Relaxed structures: FeRh2S4

In FeRh2S4, one Fe atom in 4 was replaced by Cr, Ni or In. All runs used one cell of 28 atoms, in which the atoms and the lattice relaxed.

FeRh2S4 (I41/amd), relaxed in PBEsol:
{"group": "I4_1/amd", "origin": 2, "cell": {"a": 6.713, "c": 9.531}, "sites": [["Fe", "4a", 0, 0.25, 0.875], ["Rh", "8d", 0, 0, 0.5], ["S", "16h", 0, 0.0017, 0.2519]]}

FeRh2S4 (I41/amd), relaxed in HSE06 (doubtful: it relaxed to a cell whose proportions differ from the given one's by over 8%):
{"group": "I4_1/amd", "origin": 2, "cell": {"a": 6.658, "c": 10.218}, "sites": [["Fe", "4a", 0, 0.25, 0.875], ["Rh", "8d", 0, 0, 0.5], ["S", "16h", 0, 0.0002, 0.2693]]}

Cr substituting for Fe in FeRh2S4 (I41/amd), 1 in 4, spin-polarized, relaxed in PBEsol (doubtful):
{"group": "P-4m2", "cell": {"a": 6.81, "c": 9.65}, "sites": [["Cr", "1c", 0.5, 0.5, 0.5], ["Fe", "1a", 0, 0, 0], ["Fe", "2g", 0, 0.5, 0.7489], ["Rh", "4j", 0, 0.2474, 0.3735], ["Rh", "4k", 0.2493, 0.5, 0.1222], ["S", "4j", 0, 0.24, 0.619], ["S", "4j", 0, 0.2592, 0.1288], ["S", "4k", 0.2368, 0.5, 0.3661], ["S", "4k", 0.2597, 0.5, 0.8792]]}

Ni substituting for Fe in FeRh2S4 (I41/amd), 1 in 4, relaxed in PBEsol:
{"group": "P-4m2", "cell": {"a": 6.728, "c": 9.533}, "sites": [["Fe", "1a", 0, 0, 0], ["Fe", "2g", 0, 0.5, 0.7502], ["Ni", "1c", 0.5, 0.5, 0.5], ["Rh", "4j", 0, 0.2441, 0.379], ["Rh", "4k", 0.2525, 0.5, 0.1237], ["S", "4j", 0, 0.2503, 0.6253], ["S", "4j", 0, 0.2514, 0.1284], ["S", "4k", 0.2387, 0.5, 0.37], ["S", "4k", 0.2523, 0.5, 0.8757]]}

Ni substituting for Fe in FeRh2S4 (I41/amd), 1 in 4, relaxed in r2SCAN:
{"group": "P-4m2", "cell": {"a": 6.787, "c": 9.66}, "sites": [["Fe", "1a", 0, 0, 0], ["Fe", "2g", 0, 0.5, 0.7498], ["Ni", "1c", 0.5, 0.5, 0.5], ["Rh", "4j", 0, 0.2494, 0.3756], ["Rh", "4k", 0.2502, 0.5, 0.1251], ["S", "4j", 0, 0.2487, 0.6216], ["S", "4j", 0, 0.2513, 0.1285], ["S", "4k", 0.2402, 0.5, 0.3691], ["S", "4k", 0.2526, 0.5, 0.8769]]}

Ni substituting for Fe in FeRh2S4 (I41/amd), 1 in 4, relaxed in HSE06:
{"group": "P-4m2", "cell": {"a": 6.828, "c": 9.716}, "sites": [["Fe", "1a", 0, 0, 0], ["Fe", "2g", 0, 0.5, 0.7589], ["Ni", "1c", 0.5, 0.5, 0.5], ["Rh", "4j", 0, 0.2503, 0.3757], ["Rh", "4k", 0.2465, 0.5, 0.1255], ["S", "4j", 0, 0.2436, 0.6198], ["S", "4j", 0, 0.2524, 0.1385], ["S", "4k", 0.2369, 0.5, 0.3654], ["S", "4k", 0.275, 0.5, 0.8758]]}

In substituting for Fe in FeRh2S4 (I41/amd), 1 in 4, spin-polarized, relaxed in PBEsol (doubtful):
{"group": "P-4m2", "cell": {"a": 6.893, "c": 9.784}, "sites": [["Fe", "1a", 0, 0, 0], ["Fe", "2g", 0, 0.5, 0.7475], ["In", "1c", 0.5, 0.5, 0.5], ["Rh", "4j", 0, 0.2429, 0.3718], ["Rh", "4k", 0.2489, 0.5, 0.117], ["S", "4j", 0, 0.2401, 0.6162], ["S", "4j", 0, 0.2584, 0.1258], ["S", "4k", 0.2134, 0.5, 0.3501], ["S", "4k", 0.263, 0.5, 0.8774]]}

In substituting for Fe in FeRh2S4 (I41/amd), 1 in 4, spin-polarized, relaxed in r2SCAN (doubtful):
{"group": "P-4m2", "cell": {"a": 7.052, "c": 9.972}, "sites": [["Fe", "1a", 0, 0, 0], ["Fe", "2g", 0, 0.5, 0.7508], ["In", "1c", 0.5, 0.5, 0.5], ["Rh", "4j", 0, 0.2457, 0.3738], ["Rh", "4k", 0.2501, 0.5, 0.1218], ["S", "4j", 0, 0.2308, 0.613], ["S", "4j", 0, 0.2699, 0.1315], ["S", "4k", 0.2149, 0.5, 0.3551], ["S", "4k", 0.2718, 0.5, 0.8846]]}
